Relaxed structures: Pb5SSe2Te2

In Pb5SSe2Te2, every Pb atom was replaced by Zn or Cd. Each began in the structure of Pb5SSe2Te2, and the atoms and the lattice relaxed within its symmetry.

Pb5SSe2Te2 (I4mm), relaxed in r2SCAN (our DFT code):
{"group": "I4mm", "cell": {"a": 4.45, "c": 31.903}, "sites": [["Pb", "2a", 0, 0, 0.0061], ["Pb", "2a", 0, 0, 0.2103], ["Pb", "2a", 0, 0, 0.3958], ["Pb", "2a", 0, 0, 0.5998], ["Pb", "2a", 0, 0, 0.8046], ["S", "2a", 0, 0, 0.2991], ["Se", "2a", 0, 0, 0.0975], ["Se", "2a", 0, 0, 0.8949], ["Te", "2a", 0, 0, 0.4943], ["Te", "2a", 0, 0, 0.6976]]}

Pb5SSe2Te2 (I4mm), relaxed in LDA+SOC (our DFT code):
{"group": "I4mm", "cell": {"a": 4.34, "c": 30.833}, "sites": [["Pb", "2a", 0, 0, 0.0052], ["Pb", "2a", 0, 0, 0.2075], ["Pb", "2a", 0, 0, 0.3942], ["Pb", "2a", 0, 0, 0.5993], ["Pb", "2a", 0, 0, 0.8044], ["S", "2a", 0, 0, 0.2989], ["Se", "2a", 0, 0, 0.0994], ["Se", "2a", 0, 0, 0.8974], ["Te", "2a", 0, 0, 0.4949], ["Te", "2a", 0, 0, 0.6989]]}

Pb5SSe2Te2 (I4mm), relaxed in vdW-DF-C09 (SIESTA):
{"group": "I4mm", "cell": {"a": 4.429, "c": 31.287}, "sites": [["Pb", "2a", 0, 0, 0.0035], ["Pb", "2a", 0, 0, 0.2051], ["Pb", "2a", 0, 0, 0.3941], ["Pb", "2a", 0, 0, 0.5991], ["Pb", "2a", 0, 0, 0.8037], ["S", "2a", 0, 0, 0.2989], ["Se", "2a", 0, 0, 0.1006], ["Se", "2a", 0, 0, 0.8993], ["Te", "2a", 0, 0, 0.4956], ["Te", "2a", 0, 0, 0.6999]]}

Zn5SSe2Te2 (I4mm), unstable to distortion according to a learned potential, relaxed in PBEsol (Quantum ESPRESSO):
{"group": "I4mm", "cell": {"a": 3.649, "c": 31.326}, "sites": [["S", "2a", 0, 0, 0.294], ["Se", "2a", 0, 0, 0.0912], ["Se", "2a", 0, 0, 0.8851], ["Te", "2a", 0, 0, 0.486], ["Te", "2a", 0, 0, 0.693], ["Zn", "2a", 0, 0, 0.0141], ["Zn", "2a", 0, 0, 0.2211], ["Zn", "2a", 0, 0, 0.4005], ["Zn", "2a", 0, 0, 0.6075], ["Zn", "2a", 0, 0, 0.8075]]}

Zn5SSe2Te2 (I4mm), unstable to distortion according to a learned potential, relaxed in LDA+SOC (our DFT code):
{"group": "I4mm", "cell": {"a": 3.614, "c": 30.96}, "sites": [["S", "2a", 0, 0, 0.2941], ["Se", "2a", 0, 0, 0.0912], ["Se", "2a", 0, 0, 0.8852], ["Te", "2a", 0, 0, 0.4861], ["Te", "2a", 0, 0, 0.6931], ["Zn", "2a", 0, 0, 0.0139], ["Zn", "2a", 0, 0, 0.2209], ["Zn", "2a", 0, 0, 0.4004], ["Zn", "2a", 0, 0, 0.6076], ["Zn", "2a", 0, 0, 0.8075]]}

Zn5SSe2Te2 (I4mm), unstable to distortion according to a learned potential, relaxed in vdW-DF-C09 (SIESTA):
{"group": "I4mm", "cell": {"a": 3.716, "c": 30.782}, "sites": [["S", "2a", 0, 0, 0.2969], ["Se", "2a", 0, 0, 0.0928], ["Se", "2a", 0, 0, 0.8862], ["Te", "2a", 0, 0, 0.486], ["Te", "2a", 0, 0, 0.6947], ["Zn", "2a", 0, 0, 0.0132], ["Zn", "2a", 0, 0, 0.2214], ["Zn", "2a", 0, 0, 0.3968], ["Zn", "2a", 0, 0, 0.6059], ["Zn", "2a", 0, 0, 0.8061]]}

Cd5SSe2Te2 (I4mm), unstable to distortion according to a learned potential, relaxed in PBEsol (Quantum ESPRESSO):
{"group": "I4mm", "cell": {"a": 4.053, "c": 29.192}, "sites": [["Cd", "2a", 0, 0, 0.0061], ["Cd", "2a", 0, 0, 0.2094], ["Cd", "2a", 0, 0, 0.3911], ["Cd", "2a", 0, 0, 0.5986], ["Cd", "2a", 0, 0, 0.8037], ["S", "2a", 0, 0, 0.3004], ["Se", "2a", 0, 0, 0.1004], ["Se", "2a", 0, 0, 0.8955], ["Te", "2a", 0, 0, 0.4943], ["Te", "2a", 0, 0, 0.7005]]}

Cd5SSe2Te2 (I4mm), unstable to distortion according to a learned potential, relaxed in LDA+SOC (our DFT code):
{"group": "I4mm", "cell": {"a": 4.014, "c": 28.56}, "sites": [["Cd", "2a", 0, 0, 0.0041], ["Cd", "2a", 0, 0, 0.2072], ["Cd", "2a", 0, 0, 0.3914], ["Cd", "2a", 0, 0, 0.599], ["Cd", "2a", 0, 0, 0.8039], ["S", "2a", 0, 0, 0.3003], ["Se", "2a", 0, 0, 0.1007], ["Se", "2a", 0, 0, 0.8967], ["Te", "2a", 0, 0, 0.4953], ["Te", "2a", 0, 0, 0.7015]]}

Cd5SSe2Te2 (I4mm), unstable to distortion according to a learned potential, relaxed in vdW-DF-C09 (SIESTA):
{"group": "I4mm", "cell": {"a": 4.084, "c": 28.928}, "sites": [["Cd", "2a", 0, 0, 0.0038], ["Cd", "2a", 0, 0, 0.2059], ["Cd", "2a", 0, 0, 0.3912], ["Cd", "2a", 0, 0, 0.5987], ["Cd", "2a", 0, 0, 0.8042], ["S", "2a", 0, 0, 0.3002], ["Se", "2a", 0, 0, 0.1012], ["Se", "2a", 0, 0, 0.8977], ["Te", "2a", 0, 0, 0.4955], ["Te", "2a", 0, 0, 0.7015]]}
